Relaxed structures: MnP2FeO6

Biaxial strain was applied to MnP2FeO6 in the (0001) plane. Positive strain is tensile. Indices refer to the conventional cell of the ordered crystal (R3). The atoms and the rest of the lattice relaxed, so that the only stress is the imposed one.

MnP2FeO6 (R3), spin-polarized, relaxed in PBE (Quantum ESPRESSO):
{"group": "R3", "cell": {"a": 5.624, "c": 17.163}, "sites": [["Fe", "3a", 0, 0, 0.2532], ["Mn", "3a", 0, 0, 0.7974], ["O", "9b", 0.0331, 0.5674, 0.0773], ["O", "9b", 0.0439, 0.4938, 0.5719], ["P", "3a", 0, 0, 0.3931], ["P", "3a", 0, 0, 0.9548]]}

MnP2FeO6 (R3), -0.5% biaxial strain in the (0001) plane, spin-polarized, relaxed in PBE (Quantum ESPRESSO):
{"group": "R3", "cell": {"a": 5.595, "c": 17.185}, "sites": [["Fe", "3a", 0, 0, 0.2532], ["Mn", "3a", 0, 0, 0.7974], ["O", "9b", 0.0334, 0.5753, 0.0774], ["O", "9b", 0.044, 0.4852, 0.5718], ["P", "3a", 0, 0, 0.393], ["P", "3a", 0, 0, 0.9548]]}

MnP2FeO6 (R3), -1% biaxial strain in the (0001) plane, spin-polarized, relaxed in PBE (Quantum ESPRESSO):
{"group": "R3", "cell": {"a": 5.567, "c": 17.201}, "sites": [["Fe", "3a", 0, 0, 0.2533], ["Mn", "3a", 0, 0, 0.7976], ["O", "9b", 0.0334, 0.5811, 0.0775], ["O", "9b", 0.0443, 0.4777, 0.5717], ["P", "3a", 0, 0, 0.3928], ["P", "3a", 0, 0, 0.9548]]}

MnP2FeO6 (R3), -1.5% biaxial strain in the (0001) plane, spin-polarized, relaxed in PBE (Quantum ESPRESSO):
{"group": "R3", "cell": {"a": 5.539, "c": 17.222}, "sites": [["Fe", "3a", 0, 0, 0.2533], ["Mn", "3a", 0, 0, 0.7978], ["O", "9b", 0.0335, 0.5867, 0.0775], ["O", "9b", 0.0445, 0.4708, 0.5716], ["P", "3a", 0, 0, 0.3927], ["P", "3a", 0, 0, 0.9548]]}

MnP2FeO6 (R3), -1.5% biaxial strain in the (0001) plane, other dimensions held, spin-polarized, relaxed in PBE (Quantum ESPRESSO):
{"group": "R3", "cell": {"a": 5.539, "c": 17.16}, "sites": [["Fe", "3a", 0, 0, 0.253], ["Mn", "3a", 0, 0, 0.7979], ["O", "9b", 0.0336, 0.5867, 0.0776], ["O", "9b", 0.0447, 0.4706, 0.5716], ["P", "3a", 0, 0, 0.3926], ["P", "3a", 0, 0, 0.955]]}
